Relaxed structures: Cd2SSe

Biaxial strain was applied to Cd2SSe in the (0001) plane. Positive strain is tensile. Indices refer to the conventional cell of the ordered crystal (R3m). On the cubic axes of the simpler crystal in which S and Se aren't told apart, (0001) is of the type {111}. The atoms and the rest of the lattice relaxed, so that the only stress is the imposed one.

Cd2SSe (R3m), relaxed in PBE+D3 (CP2K):
{"group": "R3m", "cell": {"a": 4.251, "c": 20.877}, "sites": [["Cd", "3a", 0, 0, 0.0034], ["Cd", "3a", 0, 0, 0.4964], ["S", "3a", 0, 0, 0.3743], ["Se", "3a", 0, 0, 0.876]]}

Cd2SSe (R3m), +0.5% biaxial strain in the (0001) plane, relaxed in PBEsol (VASP):
{"group": "R3m", "cell": {"a": 4.233, "c": 20.582}, "sites": [["Cd", "3a", 0, 0, 0.5033], ["Cd", "3a", 0, 0, 0.9962], ["S", "3a", 0, 0, 0.6261], ["Se", "3a", 0, 0, 0.1244]]}

Cd2SSe (R3m), +0.5% biaxial strain in the (0001) plane, relaxed in PBE+D3 (CP2K):
{"group": "R3m", "cell": {"a": 4.273, "c": 20.781}, "sites": [["Cd", "3a", 0, 0, 0.0037], ["Cd", "3a", 0, 0, 0.4968], ["S", "3a", 0, 0, 0.3739], ["Se", "3a", 0, 0, 0.8756]]}

Cd2SSe (R3m), +1% biaxial strain in the (0001) plane, relaxed in PBEsol (VASP):
{"group": "R3m", "cell": {"a": 4.254, "c": 20.49}, "sites": [["Cd", "3a", 0, 0, 0.0041], ["Cd", "3a", 0, 0, 0.497], ["S", "3a", 0, 0, 0.3736], ["Se", "3a", 0, 0, 0.8752]]}

Cd2SSe (R3m), +1% biaxial strain in the (0001) plane, relaxed in PBE+D3 (CP2K):
{"group": "R3m", "cell": {"a": 4.294, "c": 20.687}, "sites": [["Cd", "3a", 0, 0, 0.5029], ["Cd", "3a", 0, 0, 0.996], ["S", "3a", 0, 0, 0.6264], ["Se", "3a", 0, 0, 0.1248]]}

Cd2SSe (R3m), +1.5% biaxial strain in the (0001) plane, relaxed in PBEsol (VASP):
{"group": "R3m", "cell": {"a": 4.275, "c": 20.399}, "sites": [["Cd", "3a", 0, 0, 0.5026], ["Cd", "3a", 0, 0, 0.9955], ["S", "3a", 0, 0, 0.6267], ["Se", "3a", 0, 0, 0.1251]]}

Cd2SSe (R3m), +1.5% biaxial strain in the (0001) plane, relaxed in PBE+D3 (CP2K):
{"group": "R3m", "cell": {"a": 4.315, "c": 20.593}, "sites": [["Cd", "3a", 0, 0, 0.0044], ["Cd", "3a", 0, 0, 0.4975], ["S", "3a", 0, 0, 0.3733], ["Se", "3a", 0, 0, 0.8749]]}

Cd2SSe (R3m), +1.5% biaxial strain in the (0001) plane, other dimensions held, relaxed in PBEsol (VASP):
{"group": "R3m", "cell": {"a": 4.275, "c": 20.675}, "sites": [["Cd", "3a", 0, 0, 0.5031], ["Cd", "3a", 0, 0, 0.9961], ["S", "3a", 0, 0, 0.6261], ["Se", "3a", 0, 0, 0.1247]]}

Cd2SSe (R3m), +1.5% biaxial strain in the (0001) plane, other dimensions held, relaxed in PBE+D3 (CP2K):
{"group": "R3m", "cell": {"a": 4.315, "c": 20.877}, "sites": [["Cd", "3a", 0, 0, 0.0038], ["Cd", "3a", 0, 0, 0.497], ["S", "3a", 0, 0, 0.3739], ["Se", "3a", 0, 0, 0.8753]]}
